Magnetic moments of SmPrV4Ge4 (P4/mmm)

The starting structure is that of SmNdMn4Ge4 (P4/mmm), with Nd replaced by Pr, and Mn replaced by V.

Method
VASP relaxed the atoms and the lattice in PBE, with PBE PAW potentials (V_pv, Ge_d, Pr_3, Sm_3), a 520 eV cutoff, Gaussian smearing of 0.1 eV and 7×7×2 k-points along the computed cell's own vectors. The spins are collinear and spin–orbit coupling is left out, so no moment has an orbital part. An atom's moment is the part within a sphere round it, so the atoms' moments needn't add up to the cell's.

Computing times, on virtual CPUs of a shared Intel Xeon server
Method | k-points | Work | Runs | Total CPU time
PBE (VASP) | 7×7×2 | 1 cell of 10 atoms, relaxed | 5 | 2.6 h
A total includes any relaxation, mostly from another method's geometry, and further runs for band edges, spin states, other properties or references, whose cells and meshes can differ.

The 4f electrons of Pr are frozen in the core, as in Pr³⁺, so no computed moment includes theirs. By Hund's rules the free ion has 3.2 μB, from spin and orbit together, and a crystal's field can lower that. The 4f electrons of Sm are frozen in the core, as in Sm³⁺, so no computed moment includes theirs. By Hund's rules the free ion has 0.71 μB, from spin and orbit together, and a crystal's field can lower that. The PBE formation energy is against the pure elements, each relaxed by the same method, and has no fitted corrections. In a test on known compounds, such values lay typically 0.05 eV per atom from measured enthalpies, and over 0.18 in one case of ten. It doesn't show whether the crystal is stable against other compounds.

Structure
The crystal is tetragonal (P4/mmm). Its 10-atom cell in JSON:
{"lattice_angstrom": [[3.9519, 0.0, 0.0], [0.0, 3.9519, 0.0], [0.0, 0.0, 11.7346]], "species": ["V", "V", "V", "V", "Ge", "Ge", "Ge", "Ge", "Pr", "Sm"], "fractional": [[0.0, 0.5, 0.2521], [0.5, 0.0, 0.7479], [0.5, 0.0, 0.2521], [0.0, 0.5, 0.7479], [0.5, 0.5, 0.1155], [0.0, 0.0, 0.6114], [0.0, 0.0, 0.3886], [0.5, 0.5, 0.8845], [0.0, 0.0, 0.0], [0.5, 0.5, 0.5]]}

Spin moments in μB, without the 4f electrons of Pr and Sm, in the same order of atoms:
PBE: 0.00 0.00 0.00 0.00 0.00 0.00 0.00 0.00 0.00 0.00

Results
Net spin moment of the 10-atom cell, without the 4f electrons of Pr and Sm: PBE gives 0.00 μB
Formation energy: PBE gives −0.506 eV/atom
Volume: PBE gives 18.33 Å³ per atom

In PBE the state given has no atom with a moment of 0.1 μB or more, and no gap or one of under 0.1 eV. Its spins started with sizes of 2.5 μB on V. The crystal was first relaxed from a start with parallel spins, and two other patterns of signs were then tried at that geometry. Both ended with much the same moments as the first. An order that wasn't tried may lie lower. The relaxation kept the symmetry of the atoms and their starting spins. Any distortions of under 0.02 Å were then averaged out.